Relaxed structures: TiAgAl3

Hydrostatic pressure was applied to TiAgAl3. The atoms and the lattice relaxed at each pressure.

TiAgAl3 (P3m1), relaxed in OFR2 (VASP):
{"group": "P3m1", "cell": {"a": 4.319, "c": 5.509}, "sites": [["Ag", "1c", "2/3", "1/3", 0.1392], ["Al", "1a", 0, 0, 0.3628], ["Al", "1b", "1/3", "2/3", 0.0303], ["Al", "1c", "2/3", "1/3", 0.6219], ["Ti", "1a", 0, 0, 0.8458]]}

TiAgAl3 (P3m1), at 5 GPa, relaxed in r2SCAN (VASP):
{"group": "P3m1", "cell": {"a": 4.264, "c": 5.457}, "sites": [["Ag", "1c", "2/3", "1/3", 0.1414], ["Al", "1a", 0, 0, 0.3625], ["Al", "1b", "1/3", "2/3", 0.0312], ["Al", "1c", "2/3", "1/3", 0.6209], ["Ti", "1a", 0, 0, 0.8441]]}

TiAgAl3 (P3m1), at 5 GPa, relaxed in PBEsol (VASP):
{"group": "P3m1", "cell": {"a": 4.247, "c": 5.427}, "sites": [["Ag", "1c", "2/3", "1/3", 0.1393], ["Al", "1a", 0, 0, 0.3634], ["Al", "1b", "1/3", "2/3", 0.0301], ["Al", "1c", "2/3", "1/3", 0.6214], ["Ti", "1a", 0, 0, 0.8458]]}

TiAgAl3 (P3m1), at 5 GPa, relaxed in OFR2 (VASP):
{"group": "P3m1", "cell": {"a": 4.248, "c": 5.432}, "sites": [["Ag", "1c", "2/3", "1/3", 0.1403], ["Al", "1a", 0, 0, 0.3629], ["Al", "1b", "1/3", "2/3", 0.0313], ["Al", "1c", "2/3", "1/3", 0.6206], ["Ti", "1a", 0, 0, 0.8448]]}

TiAgAl3 (P3m1), at 10 GPa, relaxed in r2SCAN (VASP):
{"group": "P3m1", "cell": {"a": 4.205, "c": 5.391}, "sites": [["Ag", "1c", "2/3", "1/3", 0.1428], ["Al", "1a", 0, 0, 0.3621], ["Al", "1b", "1/3", "2/3", 0.0309], ["Al", "1c", "2/3", "1/3", 0.6208], ["Ti", "1a", 0, 0, 0.8434]]}

TiAgAl3 (P3m1), at 10 GPa, relaxed in PBEsol (VASP):
{"group": "P3m1", "cell": {"a": 4.188, "c": 5.361}, "sites": [["Ag", "1c", "2/3", "1/3", 0.1411], ["Al", "1a", 0, 0, 0.3629], ["Al", "1b", "1/3", "2/3", 0.0294], ["Al", "1c", "2/3", "1/3", 0.6216], ["Ti", "1a", 0, 0, 0.845]]}

TiAgAl3 (P3m1), at 10 GPa, relaxed in OFR2 (VASP):
{"group": "P3m1", "cell": {"a": 4.19, "c": 5.366}, "sites": [["Ag", "1c", "2/3", "1/3", 0.142], ["Al", "1a", 0, 0, 0.3629], ["Al", "1b", "1/3", "2/3", 0.0302], ["Al", "1c", "2/3", "1/3", 0.6206], ["Ti", "1a", 0, 0, 0.8443]]}

TiAgAl3 (P3m1), at 15 GPa, relaxed in r2SCAN (VASP):
{"group": "P3m1", "cell": {"a": 4.156, "c": 5.334}, "sites": [["Ag", "1c", "2/3", "1/3", 0.144], ["Al", "1a", 0, 0, 0.3619], ["Al", "1b", "1/3", "2/3", 0.0302], ["Al", "1c", "2/3", "1/3", 0.621], ["Ti", "1a", 0, 0, 0.8429]]}

TiAgAl3 (P3m1), at 15 GPa, relaxed in PBEsol (VASP):
{"group": "P3m1", "cell": {"a": 4.139, "c": 5.305}, "sites": [["Ag", "1c", "2/3", "1/3", 0.1425], ["Al", "1a", 0, 0, 0.3627], ["Al", "1b", "1/3", "2/3", 0.0286], ["Al", "1c", "2/3", "1/3", 0.6218], ["Ti", "1a", 0, 0, 0.8444]]}

TiAgAl3 (P3m1), at 15 GPa, relaxed in OFR2 (VASP):
{"group": "P3m1", "cell": {"a": 4.141, "c": 5.31}, "sites": [["Ag", "1c", "2/3", "1/3", 0.1434], ["Al", "1a", 0, 0, 0.3627], ["Al", "1b", "1/3", "2/3", 0.0292], ["Al", "1c", "2/3", "1/3", 0.6209], ["Ti", "1a", 0, 0, 0.8437]]}

TiAgAl3 (P3m1), at 20 GPa, relaxed in r2SCAN (VASP):
{"group": "P3m1", "cell": {"a": 4.112, "c": 5.283}, "sites": [["Ag", "1c", "2/3", "1/3", 0.1451], ["Al", "1a", 0, 0, 0.3617], ["Al", "1b", "1/3", "2/3", 0.0294], ["Al", "1c", "2/3", "1/3", 0.6213], ["Ti", "1a", 0, 0, 0.8425]]}

TiAgAl3 (P3m1), at 20 GPa, relaxed in PBEsol (VASP):
{"group": "P3m1", "cell": {"a": 4.095, "c": 5.256}, "sites": [["Ag", "1c", "2/3", "1/3", 0.1437], ["Al", "1a", 0, 0, 0.3626], ["Al", "1b", "1/3", "2/3", 0.0277], ["Al", "1c", "2/3", "1/3", 0.6221], ["Ti", "1a", 0, 0, 0.8439]]}

TiAgAl3 (P3m1), at 20 GPa, relaxed in OFR2 (VASP):
{"group": "P3m1", "cell": {"a": 4.098, "c": 5.259}, "sites": [["Ag", "1c", "2/3", "1/3", 0.1446], ["Al", "1a", 0, 0, 0.3624], ["Al", "1b", "1/3", "2/3", 0.0285], ["Al", "1c", "2/3", "1/3", 0.6214], ["Ti", "1a", 0, 0, 0.8432]]}
